Relaxed structures: Zn3N2

In Zn3N2, one Zn atom in 24 was replaced by Co or Ge. All runs used one cell of 40 atoms, in which the atoms and the lattice relaxed.

Zn3N2 (Ia-3), relaxed in r2SCAN+rVV10:
{"group": "Ia-3", "cell": {"a": 9.685}, "sites": [["N", "8b", 0.25, 0.25, 0.25], ["N", "24d", 0, 0.25, 0.4788], ["Zn", "48e", 0.1017, 0.1506, 0.6263]]}

Zn3N2 (Ia-3), relaxed in HSE12:
{"group": "Ia-3", "cell": {"a": 9.724}, "sites": [["N", "8b", 0.25, 0.25, 0.25], ["N", "24d", 0, 0.25, 0.4784], ["Zn", "48e", 0.1034, 0.1502, 0.625]]}

Co substituting for Zn in Zn3N2 (Ia-3), 1 in 24, spin-polarized, relaxed in r2SCAN:
40
Lattice="-4.8549 4.8582 4.8582 4.8503 -4.855 4.8504 4.8587 4.8587 -4.855" pbc="T T T"
N 4.659 4.868 -2.439
Zn 5.838 1.466 -1.222
Zn 3.852 3.419 -1.231
Zn 1.465 1.219 -0.991
Zn 3.387 6.088 -0.993
N 7.283 0.211 -0.001
N 2.418 4.653 -0.013
N 4.845 2.441 0.194
N 0.003 7.29 0.202
Zn 3.408 1.231 0.987
Zn 1.458 6.087 0.989
Zn -0.979 1.473 1.22
Zn 0.989 3.406 1.228
Zn 1.232 -0.988 1.459
Zn 6.103 0.966 1.489
Zn 3.626 3.873 1.457
Zn -1.233 5.852 1.464
N 7.264 -2.412 2.42
N 4.672 -0.009 2.446
N 2.428 2.433 2.427
N 0.201 4.866 2.429
Co 6.065 -1.045 3.415
Zn 1.225 0.995 3.392
Zn -1.224 3.869 3.399
Zn 3.62 5.848 3.389
Zn 3.867 1.462 3.625
Zn 5.842 3.398 3.62
Zn 3.391 -1.221 3.861
Zn 1.464 3.633 3.869
N 4.863 -2.413 4.633
N -0.005 2.432 4.649
N 2.421 0.206 4.856
N -2.42 4.658 4.862
Zn 1.454 -1.236 5.832
Zn 3.399 3.638 5.844
Zn 0.976 1.457 6.079
Zn -0.979 3.4 6.09
N 2.427 -2.422 7.273
N 0.196 0.004 7.284
N -2.429 2.43 7.282

Co substituting for Zn in Zn3N2 (Ia-3), 1 in 24, spin-polarized, relaxed in PBEsol:
40
Lattice="-4.8357 4.8403 4.8419 4.828 -4.8361 4.83 4.8439 4.8443 -4.8376" pbc="T T T"
N 4.649 4.854 -2.432
Zn 5.813 1.46 -1.218
Zn 3.83 3.417 -1.235
Zn 1.461 1.229 -0.984
Zn 3.373 6.073 -0.985
N 7.25 0.207 -0.004
N 2.396 4.639 -0.021
N 4.821 2.439 0.182
N 0.007 7.266 0.192
Zn 3.404 1.236 0.977
Zn 1.451 6.076 0.984
Zn -0.963 1.472 1.225
Zn 0.981 3.408 1.216
Zn 3.604 3.867 1.447
Zn 1.237 -0.978 1.453
Zn 6.103 0.943 1.502
Zn -1.238 5.829 1.457
N 7.222 -2.39 2.406
N 2.419 2.423 2.415
N 0.194 4.853 2.419
N 4.675 -0.02 2.453
Co 6.054 -1.045 3.395
Zn 1.225 0.988 3.381
Zn -1.223 3.859 3.393
Zn 3.6 5.828 3.383
Zn 3.856 1.457 3.602
Zn 5.816 3.398 3.598
Zn 3.39 -1.217 3.852
Zn 1.456 3.613 3.854
N 4.846 -2.403 4.614
N -0.009 2.423 4.635
N 2.408 0.198 4.838
N -2.408 4.652 4.846
Zn 1.442 -1.246 5.8
Zn 3.393 3.626 5.815
Zn 0.961 1.445 6.061
Zn -0.965 3.389 6.082
N 2.416 -2.409 7.243
N 0.182 0.006 7.257
N -2.421 2.423 7.255

Co substituting for Zn in Zn3N2 (Ia-3), 1 in 24, spin-polarized, relaxed in r2SCAN+rVV10:
40
Lattice="-4.8394 4.8427 4.8429 4.8343 -4.8392 4.8343 4.8435 4.8433 -4.8394" pbc="T T T"
N 4.637 4.851 -2.43
Zn 5.821 1.464 -1.216
Zn 3.838 3.403 -1.224
Zn 1.465 1.214 -0.987
Zn 3.374 6.066 -0.991
N 7.259 0.215 -0.003
N 2.41 4.634 -0.012
N 4.83 2.433 0.199
N 0.004 7.268 0.206
Zn 3.396 1.223 0.988
Zn 1.455 6.065 0.987
Zn -0.976 1.472 1.214
Zn 0.986 3.393 1.22
Zn 1.225 -0.986 1.457
Zn 6.082 0.966 1.485
Zn 3.616 3.859 1.455
Zn -1.228 5.835 1.464
N 7.241 -2.406 2.412
N 4.651 -0.007 2.436
N 2.42 2.424 2.419
N 0.206 4.85 2.42
Co 6.043 -1.039 3.398
Zn 1.218 0.992 3.379
Zn -1.217 3.856 3.386
Zn 3.612 5.83 3.376
Zn 3.852 1.46 3.618
Zn 5.824 3.386 3.611
Zn 3.378 -1.215 3.848
Zn 1.462 3.623 3.855
N 4.847 -2.407 4.612
N -0.005 2.424 4.628
N 2.414 0.211 4.839
N -2.412 4.638 4.847
Zn 1.451 -1.229 5.814
Zn 3.385 3.63 5.826
Zn 0.973 1.456 6.058
Zn -0.977 3.386 6.069
N 2.419 -2.413 7.249
N 0.2 0.003 7.259
N -2.421 2.423 7.259

Co substituting for Zn in Zn3N2 (Ia-3), 1 in 24, spin-polarized, relaxed in HSE12 (doubtful: the result may have an error that comes from the set-up or the analysis):
40
Lattice="-4.8601 4.8638 4.8587 4.861 -4.8605 4.8562 4.8565 4.8568 -4.8553" pbc="T T T"
N 7.285 2.427 -2.426
N 4.648 4.864 -2.432
Zn 5.856 1.461 -1.212
Zn 3.841 3.406 -1.217
Zn 1.466 1.207 -1.003
Zn 3.394 6.072 -1.002
N 7.291 0.21 0.002
N 2.429 4.654 0.006
N 4.854 2.436 0.203
N -0.001 7.293 0.21
Zn 3.415 1.209 1.013
Zn 1.456 6.076 1.004
Zn -0.998 1.467 1.21
Zn 1.004 3.405 1.217
Zn 1.217 -1.004 1.459
Zn 6.085 0.988 1.476
Zn 3.64 3.86 1.459
Zn -1.224 5.867 1.469
N 4.645 0.008 2.425
N 2.426 2.434 2.432
N 0.206 4.862 2.433
Co 6.061 -1.044 3.417
Zn 1.217 1.006 3.397
Zn -1.216 3.856 3.402
Zn 3.639 5.867 3.396
Zn 3.854 1.461 3.645
Zn 5.862 3.397 3.64
Zn 3.399 -1.209 3.85
Zn 1.461 3.648 3.856
N 4.867 -2.425 4.637
N -0.001 2.433 4.648
N 2.427 0.21 4.859
N -2.427 4.652 4.86
Zn 1.458 -1.221 5.853
Zn 3.399 3.646 5.863
Zn 1 1.458 6.073
Zn -1 3.403 6.077
N 2.434 -2.427 7.281
N 0.209 0.002 7.29
N 2.429 2.427 7.279

Co substituting for Zn in Zn3N2 (Ia-3), 1 in 24, spin-polarized, relaxed in HSE06 (doubtful: the result may have an error that comes from the set-up or the analysis):
40
Lattice="-4.8688 4.8728 4.8677 4.8689 -4.869 4.8641 4.8657 4.866 -4.864" pbc="T T T"
N 7.298 2.432 -2.431
N 4.66 4.873 -2.437
Zn 5.863 1.464 -1.216
Zn 3.849 3.414 -1.223
Zn 1.468 1.213 -1.002
Zn 3.4 6.086 -1
N 7.303 0.209 0.002
N 2.432 4.666 0.005
N 4.861 2.443 0.2
N -0.001 7.307 0.208
Zn 3.423 1.215 1.01
Zn 1.458 6.091 1.002
Zn -0.995 1.47 1.215
Zn 1.003 3.413 1.22
Zn 1.223 -1.002 1.462
Zn 6.101 0.982 1.483
Zn 3.644 3.871 1.46
Zn -1.229 5.875 1.471
N 4.658 0.007 2.432
N 2.43 2.439 2.436
N 0.203 4.871 2.437
Co 6.076 -1.047 3.424
Zn 1.222 1.005 3.402
Zn -1.221 3.866 3.409
Zn 3.641 5.875 3.402
Zn 3.866 1.463 3.648
Zn 5.869 3.405 3.643
Zn 3.409 -1.213 3.86
Zn 1.463 3.651 3.866
N 4.875 -2.429 4.647
N -0.002 2.438 4.659
N 2.43 0.208 4.867
N -2.432 4.664 4.869
Zn 1.46 -1.228 5.858
Zn 3.405 3.65 5.87
Zn 0.997 1.46 6.086
Zn -0.997 3.41 6.093
N 2.438 -2.431 7.293
N 0.205 0.003 7.303
N 2.431 2.434 7.291

Ge substituting for Zn in Zn3N2 (Ia-3), 1 in 24, relaxed in r2SCAN:
40
Lattice="-4.9071 4.8945 4.9122 4.8677 -4.9016 4.8799 4.8801 4.8746 -4.9193" pbc="T T T"
N 4.684 4.896 -2.51
Zn 5.857 1.458 -1.251
Zn 4.003 3.401 -1.313
Zn 1.424 1.104 -1.051
Zn 3.422 6.142 -1.072
N 2.372 4.71 -0.117
N 7.355 0.233 -0.018
N 4.854 2.434 0.206
N -0.048 7.302 0.22
Zn 3.292 1.323 0.885
Zn 1.457 6.107 1.002
Zn -1.037 1.47 1.184
Zn -1.168 5.798 1.349
Zn 1.229 -1.008 1.445
Zn 6.074 1.021 1.428
Zn 0.896 3.311 1.437
Zn 3.601 3.875 1.404
N 2.469 2.435 2.44
N 7.163 -2.269 2.541
N 0.19 4.896 2.468
N 4.84 -0.093 2.553
Zn 3.557 5.806 3.307
Zn 1.22 1.008 3.402
Zn -1.268 3.913 3.432
Ge 6.072 -1.088 3.548
Zn 3.88 1.423 3.592
Zn 5.816 3.31 3.616
Zn 3.249 -1.319 3.918
Zn 1.467 3.641 3.973
N 4.985 -2.312 4.612
N -0.018 2.456 4.71
N 2.399 0.209 4.876
N -2.438 4.668 4.932
Zn 1.444 -1.215 5.93
Zn 3.363 3.62 5.901
Zn 1.001 1.479 6.122
Zn -1.002 3.447 6.156
N 2.42 -2.435 7.324
N 0.183 -0.012 7.337
N -2.456 2.431 7.337

Ge substituting for Zn in Zn3N2 (Ia-3), 1 in 24, relaxed in PBEsol:
40
Lattice="-4.8903 4.8768 4.8968 4.8495 -4.8826 4.8619 4.8696 4.8619 -4.9026" pbc="T T T"
N 4.684 4.883 -2.506
Zn 5.84 1.45 -1.252
Zn 4.006 3.393 -1.32
Zn 3.424 6.135 -1.065
Zn 1.411 1.103 -1.04
N 2.382 4.716 -0.112
N 7.336 0.229 -0.019
N 4.845 2.431 0.199
N -0.043 7.279 0.208
Zn 3.287 1.33 0.881
Zn 1.446 6.092 0.997
Zn -1.034 1.458 1.182
Zn -1.177 5.786 1.35
Zn 1.233 -1.002 1.432
Zn 6.06 1.025 1.413
Zn 0.881 3.297 1.45
Zn 3.578 3.875 1.389
N 2.465 2.436 2.437
N 7.153 -2.268 2.531
N 4.829 -0.08 2.532
N 0.179 4.885 2.461
Zn 3.543 5.783 3.294
Zn 1.221 1.004 3.391
Zn -1.271 3.906 3.426
Ge 6.062 -1.072 3.538
Zn 3.869 1.408 3.574
Zn 5.791 3.301 3.591
Zn 3.236 -1.333 3.918
Zn 1.465 3.621 3.97
N 4.97 -2.301 4.607
N -0.016 2.451 4.705
N 2.392 0.204 4.854
N -2.424 4.661 4.92
Zn 1.43 -1.21 5.905
Zn 3.359 3.6 5.876
Zn 0.999 1.474 6.109
Zn -0.993 3.443 6.147
N 2.413 -2.422 7.296
N 0.175 -0.014 7.308
N -2.449 2.421 7.312

Ge substituting for Zn in Zn3N2 (Ia-3), 1 in 24, relaxed in r2SCAN+rVV10:
40
Lattice="-4.8855 4.8776 4.8925 4.8517 -4.8845 4.8656 4.862 4.861 -4.8994" pbc="T T T"
N 4.662 4.885 -2.5
Zn 3.993 3.389 -1.305
Zn 5.839 1.459 -1.241
Zn 3.408 6.12 -1.064
Zn 1.424 1.095 -1.047
N 2.365 4.686 -0.115
N 7.328 0.241 -0.016
N 4.839 2.429 0.216
N -0.044 7.281 0.224
Zn 3.281 1.314 0.891
Zn 1.45 6.08 1.002
Zn -1.032 1.471 1.177
Zn 1.223 -1.008 1.444
Zn 6.05 1.023 1.426
Zn 0.898 3.302 1.424
Zn 3.594 3.863 1.403
Zn -1.175 5.799 1.37
N 2.461 2.431 2.438
N 7.145 -2.269 2.527
N 4.819 -0.093 2.545
N 0.2 4.883 2.457
Zn 3.553 5.792 3.295
Zn 1.215 1.005 3.388
Zn -1.254 3.898 3.416
Ge 6.052 -1.087 3.532
Zn 3.866 1.418 3.592
Zn 5.801 3.297 3.609
Zn 3.236 -1.31 3.905
Zn 1.472 3.632 3.953
N 4.966 -2.31 4.594
N -0.017 2.45 4.685
N 2.396 0.218 4.862
N -2.424 4.647 4.916
Zn 1.446 -1.207 5.911
Zn 3.355 3.617 5.879
Zn 0.995 1.476 6.095
Zn -0.997 3.436 6.13
N 2.418 -2.427 7.298
N 0.192 -0.014 7.311
N -2.443 2.422 7.31

Ge substituting for Zn in Zn3N2 (Ia-3), 1 in 24, relaxed in HSE06:
40
Lattice="-4.9188 4.9101 4.9194 4.8962 -4.924 4.9107 4.8879 4.8931 -4.9334" pbc="T T T"
N 4.682 4.914 -2.513
Zn 3.982 3.43 -1.284
Zn 5.892 1.457 -1.234
Zn 1.43 1.109 -1.061
Zn 3.421 6.144 -1.089
N 2.354 4.699 -0.126
N 7.375 0.233 -0.006
N 4.865 2.436 0.215
N -0.052 7.325 0.224
Zn 3.307 1.3 0.903
Zn 1.469 6.127 1.011
Zn -1.045 1.479 1.175
Zn -1.153 5.814 1.333
Zn 6.093 1.023 1.449
Zn 0.954 3.37 1.399
Zn 3.65 3.857 1.435
Zn 1.231 -1.018 1.468
N 2.473 2.433 2.45
N 0.189 4.918 2.475
N 7.182 -2.282 2.561
N 4.856 -0.113 2.576
Zn 3.586 5.841 3.329
Zn 1.213 1.022 3.426
Zn -1.244 3.898 3.449
Ge 6.085 -1.111 3.561
Zn 3.886 1.435 3.623
Zn 5.871 3.332 3.666
Zn 3.277 -1.293 3.911
Zn 1.48 3.661 3.965
N 5.003 -2.323 4.639
N -0.012 2.454 4.71
N 2.411 0.212 4.914
N -2.453 4.672 4.933
Zn 3.393 3.651 5.939
Zn 1.458 -1.225 5.97
Zn 1.011 1.473 6.133
Zn -1.009 3.443 6.158
N 2.45 -2.453 7.353
N 0.207 -0.014 7.376
N -2.457 2.438 7.363
